Relaxed structures from a DFT study of Sc on Si's site in Si2ON2 (Cmc21)

They can include metastable forms and reference structures, such as a clean host or a free molecule. Learned potentials proposed many of the starting structures, and made any amorphous part.

A periodic cell (N32O16ScSi31, charge -1), relaxed in r2SCAN:
80
Lattice="8.8846 -5.5009 0 -8.8846 -5.5009 0 0 -5.5009 -9.712" pbc="T T T"
Si -2.987 -12.893 -9.709
Si -1.572 -10.184 -9.696
Si 7.137 -10.09 -9.657
O 4.527 -12.407 -9.595
O -4.538 -12.465 -9.533
O 0.012 -9.892 -9.445
O -0.349 -14.957 -9.264
N 1.963 -11.726 -8.97
N 2.564 -9.011 -8.979
N 6.054 -8.938 -8.956
N -1.988 -11.693 -8.948
N 6.972 -11.663 -8.936
N -6.041 -8.859 -8.907
N -2.493 -8.92 -8.941
N 1.792 -6.369 -8.943
Si 1.587 -11.883 -7.299
Si -1.556 -11.847 -7.288
Si -5.895 -9.09 -7.268
Si -2.818 -9.076 -7.252
Si 2.838 -9.108 -7.283
Si 5.92 -9.063 -7.252
Si 1.559 -6.358 -7.295
Si -1.565 -6.292 -7.264
O 0.008 -12.223 -7.074
O -4.351 -9.443 -6.869
O 4.384 -9.417 -6.88
O -0.014 -6.596 -6.912
N 1.9 -10.352 -6.557
N -6.886 -10.338 -6.565
N -2.512 -13.057 -6.524
N 2.537 -13.093 -6.53
N -1.857 -10.315 -6.531
N 6.894 -10.291 -6.526
N -2.481 -7.552 -6.518
N 2.48 -7.596 -6.537
Si 1.598 -10.207 -4.867
Si -6.007 -7.469 -4.87
Si 2.893 -7.445 -4.886
Si -1.567 -4.664 -4.865
Si 1.592 -4.713 -4.895
Si -1.528 -10.162 -4.847
Si -2.862 -7.417 -4.847
Si 6.034 -7.402 -4.845
O 0.017 -4.378 -4.659
O 0.037 -9.836 -4.577
O -4.439 -7.128 -4.587
O 4.459 -7.079 -4.615
N 1.906 -11.76 -4.18
N 2.574 -8.965 -4.168
N -1.932 -11.661 -4.089
N -6.379 -8.981 -4.122
N -2.461 -8.922 -4.095
N 6.439 -8.906 -4.094
N -1.959 -6.163 -4.089
N 1.95 -6.221 -4.117
Si 2.923 -9.112 -2.488
Si -7.293 -6.361 -2.491
Si -2.883 -9.075 -2.431
Si 1.578 -6.382 -2.439
Si -1.577 -6.341 -2.417
Si 7.33 -6.303 -2.409
Si -2.812 -3.566 -2.424
Si 2.852 -3.62 -2.446
O 0.011 -12.129 -2.192
O -4.452 -9.422 -2.222
O 4.504 -9.369 -2.207
O -0.005 -6.698 -2.207
N 2.005 -10.364 -1.907
N -6.427 -7.63 -1.702
N -2.532 -7.564 -1.66
N 2.504 -7.62 -1.676
N 6.464 -7.579 -1.66
N 1.941 -4.87 -1.684
N -1.917 -4.824 -1.661
N -1.99 -10.316 -1.647
Sc 1.42 -10.028 -0.02
Si 2.983 -7.404 -0.009
Si 1.591 -4.721 -0.003
Si 2.796 -1.951 -0.014
Si -2.82 -1.895 -0.001

A periodic cell (N32O16ScSi31, charge +1), relaxed in r2SCAN:
80
Lattice="8.8846 -5.5009 0 -8.8846 -5.5009 0 0 -5.5009 -9.712" pbc="T T T"
Si -1.49 -10.184 -9.711
O 4.436 -12.778 -9.505
O -4.507 -12.519 -9.503
O 0.072 -9.874 -9.455
N 1.985 -11.719 -8.971
N 2.617 -9.025 -9.001
N 1.771 -6.385 -8.964
N -2.611 -14.357 -8.911
N 2.281 -14.411 -8.928
N -1.944 -11.668 -8.946
N 6.827 -11.676 -8.927
N -2.393 -8.945 -8.934
O 0.817 -14.253 -8.805
Si 1.583 -11.875 -7.302
Si -1.559 -11.801 -7.27
Si -6.063 -9.156 -7.287
Si -2.886 -9.09 -7.29
Si 2.882 -9.123 -7.304
Si 1.537 -6.411 -7.307
O -4.467 -9.45 -7.232
Si 5.995 -9.027 -7.189
Si -1.617 -6.321 -7.227
O 0.001 -12.101 -7.017
O 4.453 -9.419 -6.975
O -0.064 -6.676 -7.015
N 1.976 -10.37 -6.557
N 2.487 -13.14 -6.549
N -2.48 -13.028 -6.498
N -1.962 -10.302 -6.501
N 6.947 -10.288 -6.522
N -2.579 -7.557 -6.533
N 2.49 -7.626 -6.547
N 1.95 -4.911 -6.538
Si 1.612 -10.21 -4.886
Si -1.524 -10.133 -4.852
Si -6.035 -7.5 -4.889
Si 2.908 -7.466 -4.892
Si -2.902 -7.395 -4.853
Si 1.592 -4.753 -4.874
Si 6.048 -7.375 -4.822
Si -1.54 -4.654 -4.849
O 0.046 -9.809 -4.622
O -4.476 -7.125 -4.583
O 4.471 -7.066 -4.612
O 0.032 -4.384 -4.599
N 1.86 -11.789 -4.196
N 2.614 -8.998 -4.168
N -1.889 -11.641 -4.058
N -6.345 -9.021 -4.134
N -2.464 -8.896 -4.097
N 6.463 -8.886 -4.097
N 1.941 -6.263 -4.127
N -1.973 -6.154 -4.104
Si 2.972 -9.12 -2.49
Si -2.904 -9.001 -2.464
Si -7.215 -6.363 -2.509
Si 1.572 -6.4 -2.462
Si 2.862 -3.647 -2.455
Si -1.557 -6.322 -2.44
Si 7.367 -6.302 -2.401
Si -2.776 -3.564 -2.435
O -4.431 -9.441 -2.172
O 4.55 -9.33 -2.17
O -0.006 -6.727 -2.213
O 0.062 -11.909 -2.017
N 2.134 -10.401 -1.862
N -6.417 -7.654 -1.712
N 2.497 -7.633 -1.715
N 6.489 -7.56 -1.651
N -2.538 -7.525 -1.67
N 1.961 -4.896 -1.702
N -1.864 -4.806 -1.673
N -1.996 -10.274 -1.629
Sc 0.937 -10.335 -0.27
Si 2.834 -7.462 -0.052
Si -2.943 -7.314 -0.009
Si 1.636 -4.723 -0.021
Si 6.589 -4.741 -0.001
Si -2.867 -2.031 -0.011
Si 2.812 -1.959 -0.02

A periodic cell (N32O16ScSi31, charge +1, atomic moments summing to 1.4 μB), relaxed in r2SCAN:
80
Lattice="8.8846 -5.5009 0 -8.8846 -5.5009 0 0 -5.5009 -9.712" pbc="T T T"
Si -1.573 -10.185 -9.692
Si 7.094 -10.105 -9.654
O 4.531 -12.437 -9.641
O -4.55 -12.488 -9.536
O 0.01 -9.907 -9.437
O -0.387 -14.97 -9.238
N 1.971 -11.737 -8.973
N 2.532 -9.012 -8.978
N -2.003 -11.684 -8.938
N 6.946 -11.662 -8.931
N -6.077 -8.865 -8.907
N -2.488 -8.923 -8.939
N 6.065 -8.914 -8.94
N 1.824 -6.343 -8.947
Si 1.576 -11.896 -7.303
Si -1.561 -11.842 -7.28
Si -5.892 -9.099 -7.256
Si 2.834 -9.12 -7.285
Si 1.555 -6.361 -7.276
Si -1.582 -6.291 -7.262
Si -2.81 -9.076 -7.25
Si 5.928 -9.052 -7.228
O 0.003 -12.228 -7.09
O -0.018 -6.599 -6.955
O -4.35 -9.446 -6.894
O 4.383 -9.411 -6.905
N 1.904 -10.363 -6.563
N -6.88 -10.347 -6.568
N 2.529 -13.102 -6.537
N -2.511 -13.049 -6.511
N -1.852 -10.31 -6.524
N 6.892 -10.29 -6.522
N -2.482 -7.551 -6.515
N 2.471 -7.605 -6.538
Si 1.585 -10.216 -4.881
Si -6.001 -7.475 -4.879
Si 2.902 -7.445 -4.887
Si -1.567 -4.665 -4.862
Si 1.587 -4.714 -4.895
Si -1.53 -10.15 -4.843
Si -2.866 -7.413 -4.846
Si 6.045 -7.394 -4.834
O 0.019 -4.393 -4.662
O 0.041 -9.834 -4.562
O -4.444 -7.128 -4.588
O 4.461 -7.098 -4.606
N 1.898 -11.768 -4.19
N 2.573 -8.979 -4.168
N -1.925 -11.651 -4.078
N -6.382 -8.986 -4.127
N -2.463 -8.914 -4.088
N 6.457 -8.898 -4.091
N -1.968 -6.157 -4.088
N 1.956 -6.228 -4.119
Si 2.984 -9.095 -2.508
Si -7.288 -6.384 -2.514
Si 2.848 -3.642 -2.456
Si -2.895 -9.057 -2.432
Si 1.56 -6.391 -2.449
Si -1.579 -6.341 -2.422
Si 7.325 -6.274 -2.404
Si -2.762 -3.559 -2.423
O -4.463 -9.394 -2.207
O 4.541 -9.325 -2.188
O -0.01 -6.717 -2.215
O 0.027 -11.986 -2.138
N 2.135 -10.409 -1.897
N -6.463 -7.646 -1.698
N -2.538 -7.552 -1.657
N 2.475 -7.649 -1.676
N 6.52 -7.581 -1.652
N 1.941 -4.884 -1.688
N -1.903 -4.828 -1.659
N -2.026 -10.305 -1.635
Sc 1.366 -9.984 -0.043
Si -2.981 -7.37 0
Si 2.988 -7.4 -0.019
Si 1.574 -4.737 -0.011
Si 2.803 -1.977 -0.019
Si -2.806 -1.911 -0.003

A periodic cell (N32O16ScSi31, atomic moments summing to 0.7 μB), relaxed in r2SCAN:
80
Lattice="8.8846 -5.5009 0 -8.8846 -5.5009 0 0 -5.5009 -9.712" pbc="T T T"
Si -2.982 -12.889 -9.71
Si -1.56 -10.19 -9.691
Si 7.113 -10.079 -9.662
O -4.542 -12.464 -9.57
O 4.55 -12.44 -9.631
O 0.025 -9.918 -9.435
O -0.36 -14.926 -9.344
N 1.995 -11.736 -8.967
N 2.569 -9.022 -8.975
N -1.997 -11.69 -8.944
N 6.978 -11.65 -8.934
N -6.053 -8.866 -8.905
N -2.466 -8.917 -8.94
N 6.045 -8.93 -8.947
N 1.802 -6.375 -8.936
Si 1.592 -11.897 -7.3
Si -1.551 -11.846 -7.289
Si -5.881 -9.105 -7.261
Si -2.799 -9.076 -7.254
Si 2.848 -9.122 -7.278
Si 1.556 -6.374 -7.282
Si -1.567 -6.288 -7.262
Si 5.924 -9.057 -7.244
O 0.015 -12.231 -7.096
O -4.336 -9.449 -6.885
O 4.39 -9.41 -6.863
O -0.014 -6.593 -6.914
N -6.869 -10.355 -6.566
N 1.911 -10.366 -6.556
N -2.502 -13.053 -6.52
N 2.538 -13.108 -6.531
N -1.841 -10.313 -6.529
N 6.9 -10.287 -6.528
N 2.475 -7.612 -6.53
N -2.478 -7.549 -6.52
Si 1.597 -10.214 -4.873
Si -5.998 -7.477 -4.874
Si 2.906 -7.451 -4.883
Si -2.858 -7.414 -4.851
Si -1.558 -4.667 -4.87
Si 1.6 -4.721 -4.898
Si -1.523 -10.157 -4.846
Si 6.051 -7.403 -4.843
O 0.029 -4.402 -4.664
O 0.045 -9.841 -4.563
O -4.437 -7.134 -4.585
O 4.47 -7.105 -4.611
N 1.91 -11.767 -4.181
N 2.572 -8.976 -4.159
N -1.924 -11.657 -4.085
N -6.383 -8.986 -4.123
N -2.456 -8.917 -4.096
N 6.475 -8.899 -4.093
N -1.962 -6.159 -4.09
N 1.971 -6.226 -4.113
Si 2.979 -9.1 -2.495
Si -7.274 -6.367 -2.498
Si 2.845 -3.636 -2.452
Si -2.89 -9.059 -2.438
Si 1.578 -6.394 -2.443
Si -1.569 -6.343 -2.422
Si 7.331 -6.275 -2.408
Si -2.757 -3.559 -2.425
O 0.032 -11.988 -2.155
O -4.461 -9.382 -2.22
O 4.55 -9.321 -2.207
O 0.001 -6.712 -2.222
N 2.138 -10.405 -1.882
N -6.469 -7.651 -1.689
N -2.523 -7.559 -1.659
N 2.501 -7.637 -1.674
N 6.533 -7.583 -1.652
N 1.95 -4.884 -1.682
N -1.894 -4.827 -1.659
N -2.037 -10.314 -1.644
Sc 1.404 -10.033 -0.019
Si 3.003 -7.41 -0.013
Si 1.599 -4.735 -0.001
Si 2.803 -1.967 -0.006
Si -2.784 -1.898 -0.001

A periodic cell (N32O16ScSi31, charge -2, atomic moments summing to 0.5 μB), relaxed in r2SCAN:
80
Lattice="8.8846 -5.5009 0 -8.8846 -5.5009 0 0 -5.5009 -9.712" pbc="T T T"
Sc 1.215 -15.466 -9.701
O 4.507 -12.422 -9.602
Si 7.43 -10.105 -9.612
O -4.501 -12.547 -9.521
O -0.015 -9.884 -9.475
N -1.977 -11.705 -8.968
N 1.952 -11.701 -8.985
N 6.986 -11.708 -8.961
N 2.52 -8.979 -8.998
N 6.235 -8.952 -8.984
N -2.53 -8.94 -8.968
N 1.83 -6.31 -8.957
N 2.759 -14.344 -8.923
O -0.287 -15.314 -8.438
Si -1.56 -11.856 -7.305
Si 1.593 -11.859 -7.31
Si -5.928 -9.081 -7.291
Si -2.833 -9.078 -7.276
Si 2.842 -9.078 -7.313
Si 5.976 -9.092 -7.298
Si -1.537 -6.295 -7.295
Si 1.547 -6.331 -7.315
O 0.014 -12.182 -7.083
O 4.404 -9.374 -7.003
O -4.376 -9.422 -6.911
O -0.002 -6.643 -6.885
N -6.869 -10.338 -6.551
N 1.93 -10.334 -6.566
N 2.478 -7.58 -6.55
N -2.48 -13.088 -6.537
N 2.525 -13.079 -6.541
N 6.812 -10.36 -6.492
N -1.893 -10.333 -6.55
N -2.462 -7.573 -6.534
Si -1.548 -10.183 -4.866
Si 1.596 -10.193 -4.88
Si -6.013 -7.457 -4.881
Si -2.858 -7.443 -4.869
Si 2.883 -7.433 -4.9
Si 6.033 -7.429 -4.867
Si -1.595 -4.696 -4.871
Si 1.579 -4.701 -4.903
O -0.006 -4.392 -4.679
O 0.023 -9.849 -4.623
O -4.437 -7.141 -4.614
O 4.458 -7.089 -4.649
N 1.922 -11.737 -4.185
N 2.549 -8.945 -4.168
N -1.937 -11.688 -4.116
N -6.407 -8.96 -4.124
N -2.478 -8.948 -4.106
N 6.411 -8.933 -4.102
N -1.96 -6.195 -4.092
N 1.951 -6.205 -4.119
Si 2.876 -9.112 -2.477
Si -7.316 -6.336 -2.494
Si 2.844 -3.59 -2.451
Si -2.876 -9.121 -2.425
Si -1.588 -6.359 -2.426
Si 1.575 -6.36 -2.447
Si 7.311 -6.318 -2.425
Si -2.849 -3.582 -2.434
O -0.005 -12.19 -2.253
O -4.467 -9.406 -2.234
O 4.463 -9.382 -2.215
O -0.007 -6.677 -2.207
N 1.933 -10.338 -1.899
N -2.015 -10.363 -1.656
N -6.419 -7.594 -1.71
N -2.521 -7.59 -1.681
N 2.49 -7.599 -1.685
N 6.439 -7.601 -1.68
N -1.952 -4.845 -1.676
N 1.925 -4.843 -1.698
Si -2.941 -7.443 -0.013
Si 2.96 -7.399 -0.017
Si -1.599 -4.69 -0.002
Si 1.568 -4.697 -0.019
Si -2.831 -1.893 -0.018
Si 2.803 -1.917 -0.022

A periodic cell (N32O16ScSi31, charge -3), relaxed in r2SCAN:
80
Lattice="8.8846 -5.5009 0 -8.8846 -5.5009 0 0 -5.5009 -9.712" pbc="T T T"
Si 2.93 -12.911 -9.704
Sc 1.119 -15.528 -9.573
O -4.47 -12.625 -9.551
O 4.479 -12.448 -9.576
O -0.025 -9.877 -9.495
N 7.005 -11.697 -9.055
N -2.538 -14.448 -8.975
N -1.982 -11.692 -8.992
N 1.927 -11.7 -8.968
N 2.515 -8.997 -8.981
N -2.533 -8.925 -9.007
N 2.676 -14.338 -8.887
N 1.892 -6.339 -8.904
O -0.209 -4.788 -8.061
Si -1.247 -6.065 -7.441
Si 1.567 -11.861 -7.294
Si -1.593 -11.827 -7.322
Si -5.92 -9.073 -7.268
Si 2.857 -9.094 -7.299
Si 5.996 -9.099 -7.314
Si -2.792 -8.975 -7.3
Si 1.572 -6.356 -7.269
O -0.018 -12.181 -7.087
O 4.421 -9.416 -7.056
O -4.347 -9.333 -6.938
O 0.078 -6.824 -6.763
N -2.53 -13.059 -6.565
N -1.895 -10.294 -6.588
N -2.396 -7.479 -6.611
N 2.48 -13.083 -6.511
N -6.787 -10.368 -6.502
N 1.928 -10.341 -6.544
N 6.805 -10.337 -6.474
N 2.545 -7.601 -6.52
Si -2.833 -7.393 -4.972
Si -1.569 -10.161 -4.903
Si 1.579 -10.189 -4.86
Si -6.012 -7.433 -4.863
Si 2.886 -7.448 -4.865
Si 6.023 -7.433 -4.888
Si -1.59 -4.692 -4.88
Si 1.598 -4.702 -4.886
O -4.429 -7.109 -4.667
O 0.008 -4.393 -4.689
O 0.005 -9.854 -4.624
O 4.456 -7.115 -4.591
N -1.944 -11.683 -4.176
N -2.504 -8.916 -4.173
N 1.926 -11.716 -4.14
N -6.424 -8.935 -4.107
N 2.512 -8.947 -4.123
N 6.414 -8.928 -4.113
N -1.956 -6.183 -4.101
N 1.965 -6.203 -4.095
Si -2.907 -9.09 -2.497
Si -7.356 -6.317 -2.451
Si 7.254 -6.316 -2.475
Si -2.88 -3.584 -2.453
Si 2.839 -9.128 -2.428
Si -1.59 -6.351 -2.446
Si 1.579 -6.358 -2.431
Si 2.811 -3.566 -2.438
O -0.054 -12.175 -2.274
O -4.496 -9.326 -2.255
O 4.436 -9.421 -2.226
O -0.006 -6.65 -2.205
N -2.125 -10.375 -1.761
N 1.896 -10.337 -1.807
N -6.472 -7.59 -1.678
N -2.502 -7.594 -1.706
N 2.488 -7.595 -1.666
N 6.379 -7.595 -1.72
N -1.962 -4.836 -1.697
N 1.931 -4.842 -1.682
Si -1.402 -10.106 -0.07
Si -2.895 -7.468 -0.03
Si -1.613 -4.675 -0.024
Si 1.558 -4.697 -0.007
Si -2.843 -1.871 -0.039
Si 2.818 -1.939 -0.001

A periodic cell (N32O16ScSi31, charge -5), relaxed in r2SCAN:
80
Lattice="8.8846 -5.5009 0 -8.8846 -5.5009 0 0 -5.5009 -9.712" pbc="T T T"
Si 2.894 -12.958 -9.7
Si 1.602 -10.183 -9.711
O -4.462 -12.58 -9.592
O 4.468 -12.561 -9.585
O 0.01 -9.881 -9.479
N -2.561 -14.425 -8.964
N -1.976 -11.667 -8.974
N 1.964 -11.685 -8.962
N 6.94 -11.633 -8.986
N 2.557 -8.979 -8.983
N -2.474 -8.893 -8.978
N 2.532 -14.36 -8.879
N 1.925 -6.337 -8.901
O 0.068 -5.078 -7.867
Si -1.283 -6.132 -7.374
Si -1.584 -11.794 -7.298
Si 1.595 -11.823 -7.285
Si -5.976 -9.075 -7.27
Si 5.998 -9.067 -7.297
Si -2.817 -8.963 -7.291
Si 2.845 -9.01 -7.285
Si 1.371 -6.227 -7.317
O -0.001 -12.13 -7.102
O 4.419 -9.35 -7.011
O -4.38 -9.335 -7.026
O -0.004 -7.026 -6.718
N -1.911 -10.264 -6.565
N 1.937 -10.296 -6.553
N -2.494 -7.453 -6.585
N 2.491 -13.06 -6.508
N -2.494 -13.038 -6.542
N 6.835 -10.302 -6.475
N 2.501 -7.523 -6.538
N -6.75 -10.36 -6.439
Si -1.558 -10.131 -4.869
Si 1.581 -10.147 -4.857
Si -2.894 -7.378 -4.936
Si 2.908 -7.41 -4.901
Si -1.593 -4.665 -4.862
Si 1.617 -4.694 -4.854
Si -6.078 -7.386 -4.834
Si 6.08 -7.367 -4.845
O 0.01 -9.729 -4.653
O 0.012 -4.478 -4.692
O -4.479 -7.082 -4.626
O 4.488 -7.07 -4.621
N 1.852 -11.672 -4.164
N -2.533 -8.894 -4.154
N -1.874 -11.636 -4.145
N -6.436 -8.909 -4.095
N 2.559 -8.918 -4.14
N 6.427 -8.894 -4.1
N -2.005 -6.157 -4.088
N 2.004 -6.188 -4.069
O -0.005 -2.084 -2.903
Si -2.929 -9.108 -2.477
Si -7.704 -6.396 -2.458
Si 2.861 -9.157 -2.443
Si 1.594 -6.359 -2.424
Si 7.695 -6.398 -2.437
Si -1.596 -6.335 -2.44
Si -2.813 -3.51 -2.422
Si 2.762 -3.509 -2.421
O 4.486 -9.307 -2.206
O -4.531 -9.24 -2.234
O -0.006 -6.634 -2.235
N 1.949 -10.397 -1.867
N -2.183 -10.41 -1.763
N -6.548 -7.561 -1.663
N -2.478 -7.592 -1.69
N 2.459 -7.618 -1.659
N 6.517 -7.556 -1.671
N -1.954 -4.825 -1.676
N 1.951 -4.847 -1.671
Si -1.505 -10.119 -0.17
Sc 1.083 -10.147 0.001
Si -2.893 -7.44 -0.022
Si -1.583 -4.651 -0.01
Si 2.819 -1.912 -0.031
Si -2.816 -1.849 -0.04

A periodic cell (N32O16ScSi31, charge -4, atomic moments summing to 0.4 μB), relaxed in r2SCAN:
80
Lattice="8.8846 -5.5009 0 -8.8846 -5.5009 0 0 -5.5009 -9.712" pbc="T T T"
Si 2.914 -12.926 -9.698
Si 1.58 -10.186 -9.711
Si 2.841 -7.422 -9.708
Sc 1.1 -15.521 -9.601
O -4.446 -12.597 -9.566
O 4.473 -12.46 -9.606
O -0.013 -9.869 -9.499
N -1.961 -11.7 -8.993
N 1.947 -11.684 -8.963
N 6.963 -11.673 -8.998
N 2.549 -8.992 -8.989
N 6.28 -8.988 -8.989
N -2.525 -8.925 -8.997
N 2.695 -14.344 -8.881
N 1.908 -6.344 -8.926
O 0.053 -5.078 -7.842
Si -1.28 -6.165 -7.383
Si -1.575 -11.84 -7.323
Si 1.587 -11.848 -7.293
Si -5.927 -9.085 -7.266
Si 5.972 -9.119 -7.325
Si -2.811 -8.994 -7.297
Si 2.833 -9.031 -7.288
Si 1.369 -6.242 -7.335
O 0 -12.17 -7.063
O 4.397 -9.386 -6.994
O -4.352 -9.365 -6.933
O 0.006 -7.036 -6.706
N -2.515 -13.075 -6.576
N -1.893 -10.302 -6.59
N 1.918 -10.316 -6.552
N -2.468 -7.485 -6.605
N 2.49 -7.537 -6.557
N 2.507 -13.068 -6.513
N -6.75 -10.362 -6.456
N 6.819 -10.337 -6.485
Si -2.848 -7.397 -4.96
Si -1.57 -10.167 -4.906
Si 1.583 -10.169 -4.869
Si -6.012 -7.423 -4.863
Si 2.855 -7.413 -4.92
Si 6.005 -7.431 -4.906
Si -1.59 -4.68 -4.884
Si 1.606 -4.688 -4.876
O 0.005 -4.387 -4.677
O 0 -9.873 -4.614
O -4.43 -7.115 -4.628
O 4.44 -7.107 -4.632
N -1.967 -11.683 -4.181
N 1.95 -11.694 -4.153
N -2.498 -8.915 -4.175
N -6.431 -8.914 -4.093
N 2.502 -8.912 -4.142
N 6.405 -8.92 -4.111
N -1.965 -6.176 -4.106
N 1.968 -6.182 -4.084
Si -2.899 -9.086 -2.504
Si -7.337 -6.307 -2.462
Si 7.284 -6.329 -2.489
O -0.03 -12.23 -2.368
Si 2.823 -9.1 -2.448
Si -1.593 -6.341 -2.448
Si 1.582 -6.342 -2.428
Si -2.884 -3.569 -2.445
Si 2.822 -3.554 -2.433
O -4.484 -9.355 -2.263
O 4.427 -9.392 -2.236
O -0.009 -6.616 -2.222
N -2.08 -10.366 -1.791
N 1.873 -10.31 -1.843
N -6.434 -7.569 -1.686
N -2.507 -7.59 -1.716
N 2.491 -7.576 -1.673
N 6.402 -7.584 -1.703
N -1.972 -4.83 -1.691
N 1.936 -4.825 -1.677
Si -1.39 -10.111 -0.133
Si -2.88 -7.483 -0.025
Si -1.603 -4.675 -0.017
Si -2.842 -1.857 -0.014

A periodic cell (N32O16ScSi31, charge -3), relaxed in r2SCAN:
80
Lattice="8.8846 -5.5009 0 -8.8846 -5.5009 0 0 -5.5009 -9.712" pbc="T T T"
Si 2.922 -12.894 -9.694
Sc 1.119 -15.538 -9.584
O -4.442 -12.577 -9.575
O 4.483 -12.459 -9.562
O -0.004 -9.837 -9.501
N -2.546 -14.431 -8.985
N -1.949 -11.67 -8.997
N 1.944 -11.659 -8.968
N 7.002 -11.65 -9.036
N 2.549 -8.959 -8.989
N -2.505 -8.897 -9.004
N 2.619 -14.311 -8.876
N 1.922 -6.305 -8.93
O 0.059 -5.031 -7.874
Si -1.267 -6.134 -7.392
Si -1.571 -11.803 -7.321
Si 1.593 -11.815 -7.291
Si -5.936 -9.053 -7.26
Si 5.994 -9.08 -7.317
Si -2.804 -8.963 -7.305
Si 2.846 -9.007 -7.291
Si 1.404 -6.228 -7.322
O 0.005 -12.148 -7.083
O 4.417 -9.356 -7.031
O -4.355 -9.327 -6.976
O 0.021 -7.001 -6.74
N -2.507 -13.041 -6.574
N -1.892 -10.27 -6.591
N -2.458 -7.451 -6.616
N 2.506 -7.512 -6.555
N 2.509 -13.037 -6.51
N -6.747 -10.338 -6.455
N 1.932 -10.288 -6.549
N 6.837 -10.309 -6.494
Si -2.845 -7.365 -4.966
Si -1.564 -10.134 -4.908
Si 1.584 -10.137 -4.868
Si -6.009 -7.39 -4.859
Si 2.867 -7.388 -4.912
Si 6.013 -7.403 -4.904
Si -1.58 -4.655 -4.886
Si 1.613 -4.662 -4.87
O 0.014 -4.362 -4.675
O 0.004 -9.83 -4.616
O -4.427 -7.075 -4.631
O 4.45 -7.079 -4.624
N -1.948 -11.657 -4.18
N -2.501 -8.888 -4.176
N 1.932 -11.669 -4.146
N -6.423 -8.885 -4.095
N 2.51 -8.888 -4.135
N 6.408 -8.897 -4.118
N -1.95 -6.155 -4.11
N 1.974 -6.158 -4.081
Si -2.904 -9.053 -2.508
Si -7.34 -6.272 -2.459
Si -1.574 -6.317 -2.453
Si 7.266 -6.301 -2.491
Si -2.882 -3.556 -2.454
Si 2.834 -9.078 -2.443
Si 1.594 -6.316 -2.426
Si 2.82 -3.523 -2.436
O -0.042 -12.132 -2.27
O -4.485 -9.296 -2.252
O 4.432 -9.382 -2.231
O 0.006 -6.613 -2.197
N -2.114 -10.349 -1.771
N 1.874 -10.279 -1.818
N -2.472 -7.574 -1.707
N 2.497 -7.554 -1.661
N 6.391 -7.564 -1.714
N -6.448 -7.54 -1.687
N -1.959 -4.807 -1.698
N 1.945 -4.799 -1.679
Si -1.461 -10.092 -0.12
Si -2.877 -7.433 -0.032
Si 1.585 -4.654 -0.002
Si -1.588 -4.646 -0.026
Si 2.846 -1.9 -0.006
Si -2.833 -1.848 -0.026
